Relaxed structures: Ga2AlBN4

In Ga2AlBN4, every Ga atom was replaced by Sc or Y. Each began in the structure of Ga2AlBN4, and the atoms and the lattice relaxed within its symmetry.

Sc2AlBN4 (Pm), unstable to distortion according to a learned potential, relaxed in PBEsol (VASP):
{"group": "Pm", "cell": {"a": 3.395, "b": 3.128, "c": 7.398, "beta": 90.08}, "sites": [["Al", "1a", 0.0146, 0, 0.5251], ["B", "1b", 0.5185, 0.5, 0.7373], ["N", "1a", 0.1283, 0, 0.2685], ["N", "1a", 0.3161, 0, 0.7267], ["N", "1b", 0.6328, 0.5, 0.9605], ["N", "1b", 0.7171, 0.5, 0.5482], ["Sc", "1a", 0.08, 0, 0.9728], ["Sc", "1b", 0.5927, 0.5, 0.2609]]}

Sc2AlBN4 (Pm), held on the lattice of Ga2AlBN4, relaxed in PBEsol (VASP):
{"group": "Pm", "cell": {"a": 4.271, "b": 2.991, "c": 6.025, "beta": 90.09}, "sites": [["Al", "1a", 0.0199, 0, 0.5139], ["B", "1b", 0.5294, 0.5, 0.7476], ["N", "1a", 0.1821, 0, 0.2411], ["N", "1a", 0.3437, 0, 0.7122], ["N", "1b", 0.6636, 0.5, 0.9815], ["N", "1b", 0.7901, 0.5, 0.5721], ["Sc", "1a", 0.9774, 0, 0.9487], ["Sc", "1b", 0.4936, 0.5, 0.2829]]}
